Relaxed structures: MgCdSSe

In MgCdSSe, one S atom in 9 (site 3 of 3) was replaced by As or Sb. All runs used one cell of 36 atoms, in which the atoms and the lattice relaxed.

MgCdSSe (P3m1), relaxed in HSE06:
{"group": "P3m1", "cell": {"a": 4.194, "c": 20.401}, "sites": [["Cd", "1a", 0, 0, 0.5038], ["Cd", "1b", "1/3", "2/3", 0.339], ["Cd", "1b", "1/3", "2/3", 0.6693], ["Mg", "1a", 0, 0, 0.1634], ["Mg", "1a", 0, 0, 0.8272], ["Mg", "1b", "1/3", "2/3", 0.9953], ["S", "1a", 0, 0, 0.6292], ["S", "1b", "1/3", "2/3", 0.464], ["S", "1b", "1/3", "2/3", 0.7945], ["Se", "1a", 0, 0, 0.2901], ["Se", "1a", 0, 0, 0.9538], ["Se", "1b", "1/3", "2/3", 0.122]]}

MgCdSSe (P3m1), relaxed in r2SCAN+D3(BJ)-ATM:
{"group": "P3m1", "cell": {"a": 4.17, "c": 20.309}, "sites": [["Cd", "1a", 0, 0, 0.5039], ["Cd", "1c", "2/3", "1/3", 0.3393], ["Cd", "1c", "2/3", "1/3", 0.6693], ["Mg", "1a", 0, 0, 0.1633], ["Mg", "1a", 0, 0, 0.8272], ["Mg", "1c", "2/3", "1/3", 0.9954], ["S", "1a", 0, 0, 0.6291], ["S", "1c", "2/3", "1/3", 0.4641], ["S", "1c", "2/3", "1/3", 0.7946], ["Se", "1a", 0, 0, 0.2898], ["Se", "1a", 0, 0, 0.9537], ["Se", "1c", "2/3", "1/3", 0.1219]]}

MgCdSSe (P3m1), relaxed in HSE12:
{"group": "P3m1", "cell": {"a": 4.187, "c": 20.371}, "sites": [["Cd", "1a", 0, 0, 0.5038], ["Cd", "1b", "1/3", "2/3", 0.3391], ["Cd", "1b", "1/3", "2/3", 0.6692], ["Mg", "1a", 0, 0, 0.1634], ["Mg", "1a", 0, 0, 0.8272], ["Mg", "1b", "1/3", "2/3", 0.9953], ["S", "1a", 0, 0, 0.6292], ["S", "1b", "1/3", "2/3", 0.4641], ["S", "1b", "1/3", "2/3", 0.7944], ["Se", "1a", 0, 0, 0.2903], ["Se", "1a", 0, 0, 0.9538], ["Se", "1b", "1/3", "2/3", 0.122]]}

As substituting for S (site 3 of 3) in MgCdSSe (P3m1), 1 in 9, spin-polarized, relaxed in HSE06:
{"group": "P31m", "cell": {"a": 7.32, "c": 20.315}, "sites": [["As", "1a", 0, 0, 0.2005], ["Cd", "1a", 0, 0, 0.3386], ["Cd", "1a", 0, 0, 0.6613], ["Cd", "2b", "1/3", "2/3", 0.3299], ["Cd", "2b", "1/3", "2/3", 0.6623], ["Cd", "3c", 0, 0.3345, 0.4976], ["Mg", "1a", 0, 0, 0.0055], ["Mg", "2b", "1/3", "2/3", 0.0039], ["Mg", "3c", 0, 0.3325, 0.8371], ["Mg", "3c", 0, 0.3488, 0.1729], ["S", "1a", 0, 0, 0.5352], ["S", "2b", "1/3", "2/3", 0.2057], ["S", "2b", "1/3", "2/3", 0.5362], ["S", "3c", 0, 0.3353, 0.3712], ["Se", "1a", 0, 0, 0.8777], ["Se", "2b", "1/3", "2/3", 0.8764], ["Se", "3c", 0, 0.3327, 0.7093], ["Se", "3c", 0, 0.3347, 0.0445]]}

As substituting for S (site 3 of 3) in MgCdSSe (P3m1), 1 in 9, spin-polarized, relaxed in PBEsol:
{"group": "P31m", "cell": {"a": 7.276, "c": 20.117}, "sites": [["As", "1a", 0, 0, 0.2015], ["Cd", "1a", 0, 0, 0.3353], ["Cd", "1a", 0, 0, 0.6606], ["Cd", "2b", "1/3", "2/3", 0.3313], ["Cd", "2b", "1/3", "2/3", 0.6605], ["Cd", "3c", 0, 0.3333, 0.4972], ["Mg", "1a", 0, 0, 0.0064], ["Mg", "2b", "1/3", "2/3", 0.0047], ["Mg", "3c", 0, 0.3325, 0.8364], ["Mg", "3c", 0, 0.3479, 0.1752], ["S", "1a", 0, 0, 0.5347], ["S", "2b", "1/3", "2/3", 0.207], ["S", "2b", "1/3", "2/3", 0.5346], ["S", "3c", 0, 0.3342, 0.3709], ["Se", "1a", 0, 0, 0.8776], ["Se", "2b", "1/3", "2/3", 0.8764], ["Se", "3c", 0, "1/3", 0.7077], ["Se", "3c", 0, 0.3344, 0.0457]]}

As substituting for S (site 3 of 3) in MgCdSSe (P3m1), 1 in 9, spin-polarized, relaxed in r2SCAN:
{"group": "P31m", "cell": {"a": 7.31, "c": 20.282}, "sites": [["As", "1a", 0, 0, 0.2012], ["Cd", "1a", 0, 0, 0.337], ["Cd", "1a", 0, 0, 0.6612], ["Cd", "2b", "1/3", "2/3", 0.33], ["Cd", "2b", "1/3", "2/3", 0.6619], ["Cd", "3c", 0, 0.3341, 0.4974], ["Mg", "1a", 0, 0, 0.0055], ["Mg", "2b", "1/3", "2/3", 0.0042], ["Mg", "3c", 0, 0.3327, 0.8371], ["Mg", "3c", 0, 0.3479, 0.1732], ["S", "1a", 0, 0, 0.5352], ["S", "2b", "1/3", "2/3", 0.2056], ["S", "2b", "1/3", "2/3", 0.5358], ["S", "3c", 0, 0.335, 0.3711], ["Se", "1a", 0, 0, 0.8777], ["Se", "2b", "1/3", "2/3", 0.8766], ["Se", "3c", 0, 0.3329, 0.7093], ["Se", "3c", 0, 0.3345, 0.0448]]}

As substituting for S (site 3 of 3) in MgCdSSe (P3m1), 1 in 9, spin-polarized, relaxed in r2SCAN+D3(BJ)-ATM:
{"group": "P31m", "cell": {"a": 7.28, "c": 20.189}, "sites": [["As", "1a", 0, 0, 0.2011], ["Cd", "1a", 0, 0, 0.3366], ["Cd", "1a", 0, 0, 0.6611], ["Cd", "2b", "1/3", "2/3", 0.33], ["Cd", "2b", "1/3", "2/3", 0.6619], ["Cd", "3c", 0, 0.3342, 0.4974], ["Mg", "1a", 0, 0, 0.0056], ["Mg", "2b", "1/3", "2/3", 0.0043], ["Mg", "3c", 0, 0.3326, 0.8373], ["Mg", "3c", 0, 0.3478, 0.1733], ["S", "1a", 0, 0, 0.5351], ["S", "2b", "1/3", "2/3", 0.2054], ["S", "2b", "1/3", "2/3", 0.5358], ["S", "3c", 0, 0.3353, 0.371], ["Se", "1a", 0, 0, 0.8777], ["Se", "2b", "1/3", "2/3", 0.8766], ["Se", "3c", 0, 0.3328, 0.7095], ["Se", "3c", 0, 0.3344, 0.0448]]}

As substituting for S (site 3 of 3) in MgCdSSe (P3m1), 1 in 9, spin-polarized, relaxed in HSE12:
{"group": "P31m", "cell": {"a": 7.308, "c": 20.289}, "sites": [["As", "1a", 0, 0, 0.2006], ["Cd", "1a", 0, 0, 0.3393], ["Cd", "1a", 0, 0, 0.6611], ["Cd", "2b", "1/3", "2/3", 0.33], ["Cd", "2b", "1/3", "2/3", 0.6623], ["Cd", "3c", 0, 0.3347, 0.4977], ["Mg", "1a", 0, 0, 0.0055], ["Mg", "2b", "1/3", "2/3", 0.0037], ["Mg", "3c", 0, 0.3325, 0.8369], ["Mg", "3c", 0, 0.3491, 0.1728], ["S", "1a", 0, 0, 0.535], ["S", "2b", "1/3", "2/3", 0.2058], ["S", "2b", "1/3", "2/3", 0.5362], ["S", "3c", 0, 0.3354, 0.3713], ["Se", "1a", 0, 0, 0.8776], ["Se", "2b", "1/3", "2/3", 0.8763], ["Se", "3c", 0, 0.3325, 0.7091], ["Se", "3c", 0, 0.3348, 0.0445]]}

Sb substituting for S (site 3 of 3) in MgCdSSe (P3m1), 1 in 9, spin-polarized, relaxed in HSE06:
{"group": "P31m", "cell": {"a": 7.348, "c": 20.39}, "sites": [["Cd", "1a", 0, 0, 0.3448], ["Cd", "1a", 0, 0, 0.6607], ["Cd", "2b", "1/3", "2/3", 0.3313], ["Cd", "2b", "1/3", "2/3", 0.6634], ["Cd", "3c", 0, 0.3362, 0.4993], ["Mg", "1a", 0, 0, 0.0057], ["Mg", "2b", "1/3", "2/3", 0.0008], ["Mg", "3c", 0, 0.3312, 0.8363], ["Mg", "3c", 0, 0.3679, 0.1702], ["S", "1a", 0, 0, 0.5351], ["S", "2b", "1/3", "2/3", 0.207], ["S", "2b", "1/3", "2/3", 0.5377], ["S", "3c", 0, 0.3373, 0.3733], ["Sb", "1a", 0, 0, 0.2001], ["Se", "1a", 0, 0, 0.8779], ["Se", "2b", "1/3", "2/3", 0.8742], ["Se", "3c", 0, 0.3316, 0.7091], ["Se", "3c", 0, 0.3377, 0.0423]]}

Sb substituting for S (site 3 of 3) in MgCdSSe (P3m1), 1 in 9, spin-polarized, relaxed in PBEsol:
{"group": "P31m", "cell": {"a": 7.302, "c": 20.216}, "sites": [["Cd", "1a", 0, 0, 0.3422], ["Cd", "1a", 0, 0, 0.6597], ["Cd", "2b", "1/3", "2/3", 0.3332], ["Cd", "2b", "1/3", "2/3", 0.6618], ["Cd", "3c", 0, 0.3352, 0.4991], ["Mg", "1a", 0, 0, 0.0069], ["Mg", "2b", "1/3", "2/3", 0.001], ["Mg", "3c", 0, 0.3306, 0.8355], ["Mg", "3c", 0, 0.3687, 0.1719], ["S", "1a", 0, 0, 0.5345], ["S", "2b", "1/3", "2/3", 0.2089], ["S", "2b", "1/3", "2/3", 0.5365], ["S", "3c", 0, 0.3366, 0.3734], ["Sb", "1a", 0, 0, 0.2007], ["Se", "1a", 0, 0, 0.8783], ["Se", "2b", "1/3", "2/3", 0.8738], ["Se", "3c", 0, 0.3318, 0.7075], ["Se", "3c", 0, 0.338, 0.0433]]}

Sb substituting for S (site 3 of 3) in MgCdSSe (P3m1), 1 in 9, spin-polarized, relaxed in r2SCAN:
{"group": "P31m", "cell": {"a": 7.341, "c": 20.356}, "sites": [["Cd", "1a", 0, 0, 0.3442], ["Cd", "1a", 0, 0, 0.6603], ["Cd", "2b", "1/3", "2/3", 0.3313], ["Cd", "2b", "1/3", "2/3", 0.6632], ["Cd", "3c", 0, 0.3362, 0.4992], ["Mg", "1a", 0, 0, 0.0057], ["Mg", "2b", "1/3", "2/3", 0.001], ["Mg", "3c", 0, 0.3312, 0.8364], ["Mg", "3c", 0, 0.3672, 0.1704], ["S", "1a", 0, 0, 0.5348], ["S", "2b", "1/3", "2/3", 0.2068], ["S", "2b", "1/3", "2/3", 0.5376], ["S", "3c", 0, 0.3378, 0.3733], ["Sb", "1a", 0, 0, 0.2011], ["Se", "1a", 0, 0, 0.8779], ["Se", "2b", "1/3", "2/3", 0.8743], ["Se", "3c", 0, 0.3315, 0.7091], ["Se", "3c", 0, 0.3375, 0.0424]]}

Sb substituting for S (site 3 of 3) in MgCdSSe (P3m1), 1 in 9, spin-polarized, relaxed in r2SCAN+D3(BJ)-ATM:
{"group": "P31m", "cell": {"a": 7.311, "c": 20.264}, "sites": [["Cd", "1a", 0, 0, 0.344], ["Cd", "1a", 0, 0, 0.6602], ["Cd", "2b", "1/3", "2/3", 0.3313], ["Cd", "2b", "1/3", "2/3", 0.6633], ["Cd", "3c", 0, 0.3363, 0.4992], ["Mg", "1a", 0, 0, 0.0058], ["Mg", "2b", "1/3", "2/3", 0.001], ["Mg", "3c", 0, 0.3311, 0.8365], ["Mg", "3c", 0, 0.3673, 0.1703], ["S", "1a", 0, 0, 0.5347], ["S", "2b", "1/3", "2/3", 0.2067], ["S", "2b", "1/3", "2/3", 0.5376], ["S", "3c", 0, 0.3378, 0.3733], ["Sb", "1a", 0, 0, 0.2009], ["Se", "1a", 0, 0, 0.878], ["Se", "2b", "1/3", "2/3", 0.8743], ["Se", "3c", 0, 0.3313, 0.7092], ["Se", "3c", 0, 0.3376, 0.0424]]}

Sb substituting for S (site 3 of 3) in MgCdSSe (P3m1), 1 in 9, spin-polarized, relaxed in HSE12:
{"group": "P31m", "cell": {"a": 7.337, "c": 20.364}, "sites": [["Cd", "1a", 0, 0, 0.3453], ["Cd", "1a", 0, 0, 0.6606], ["Cd", "2b", "1/3", "2/3", 0.3315], ["Cd", "2b", "1/3", "2/3", 0.6633], ["Cd", "3c", 0, 0.3363, 0.4993], ["Mg", "1a", 0, 0, 0.0056], ["Mg", "2b", "1/3", "2/3", 0.0007], ["Mg", "3c", 0, 0.3312, 0.8362], ["Mg", "3c", 0, 0.3682, 0.1701], ["S", "1a", 0, 0, 0.535], ["S", "2b", "1/3", "2/3", 0.2071], ["S", "2b", "1/3", "2/3", 0.5378], ["S", "3c", 0, 0.3374, 0.3735], ["Sb", "1a", 0, 0, 0.2002], ["Se", "1a", 0, 0, 0.8778], ["Se", "2b", "1/3", "2/3", 0.8741], ["Se", "3c", 0, 0.3315, 0.7089], ["Se", "3c", 0, 0.3378, 0.0423]]}
